Relaxed structures: Rh

In pure Rh, one Rh atom in 27 was replaced by Ni or Pb. All runs used one cell of 27 atoms, in which the atoms and the lattice relaxed.

Ni substituting for Rh in Rh (Fm-3m), 1 in 27, relaxed in r2SCAN:
{"group": "Fm-3m", "cell": {"a": 11.372}, "sites": [["Ni", "4a", 0, 0, 0], ["Rh", "24e", 0, 0, 0.3331], ["Rh", "32f", 0.1669, 0.1669, 0.3331], ["Rh", "48h", 0, 0.166, 0.166]]}

Ni substituting for Rh in Rh (Fm-3m), 1 in 27, relaxed in PBEsol:
{"group": "Fm-3m", "cell": {"a": 11.314}, "sites": [["Ni", "4a", 0, 0, 0], ["Rh", "24e", 0, 0, 0.3331], ["Rh", "32f", 0.1668, 0.1668, 0.3332], ["Rh", "48h", 0, 0.1661, 0.1661]]}

Ni substituting for Rh in Rh (Fm-3m), 1 in 27, relaxed in r2SCAN+rVV10:
{"group": "Fm-3m", "cell": {"a": 11.335}, "sites": [["Ni", "4a", 0, 0, 0], ["Rh", "24e", 0, 0, 0.3331], ["Rh", "32f", 0.1669, 0.1669, 0.3331], ["Rh", "48h", 0, 0.166, 0.166]]}

Ni substituting for Rh in Rh (Fm-3m), 1 in 27, relaxed in HSE06:
{"group": "Fm-3m", "cell": {"a": 11.312}, "sites": [["Ni", "4a", 0, 0, 0], ["Rh", "24e", 0, 0, 0.3326], ["Rh", "32f", 0.1668, 0.1668, 0.3332], ["Rh", "48h", 0, 0.1663, 0.1663]]}

Pb substituting for Rh in Rh (Fm-3m), 1 in 27, relaxed in r2SCAN:
{"group": "Fm-3m", "cell": {"a": 11.484}, "sites": [["Pb", "4a", 0, 0, 0], ["Rh", "24e", 0, 0, 0.333], ["Rh", "32f", 0.1668, 0.1668, 0.3332], ["Rh", "48h", 0, 0.1696, 0.1696]]}

Pb substituting for Rh in Rh (Fm-3m), 1 in 27, relaxed in PBEsol:
{"group": "Fm-3m", "cell": {"a": 11.423}, "sites": [["Pb", "4a", 0, 0, 0], ["Rh", "24e", 0, 0, 0.3331], ["Rh", "32f", 0.1668, 0.1668, 0.3332], ["Rh", "48h", 0, 0.1696, 0.1696]]}

Pb substituting for Rh in Rh (Fm-3m), 1 in 27, relaxed in r2SCAN+rVV10:
{"group": "Fm-3m", "cell": {"a": 11.445}, "sites": [["Pb", "4a", 0, 0, 0], ["Rh", "24e", 0, 0, 0.3331], ["Rh", "32f", 0.1668, 0.1668, 0.3332], ["Rh", "48h", 0, 0.1695, 0.1695]]}

Pb substituting for Rh in Rh (Fm-3m), 1 in 27, relaxed in HSE06:
{"group": "Fm-3m", "cell": {"a": 11.42}, "sites": [["Pb", "4a", 0, 0, 0], ["Rh", "24e", 0, 0, 0.3317], ["Rh", "32f", 0.1667, 0.1667, 0.3333], ["Rh", "48h", 0, 0.1693, 0.1693]]}
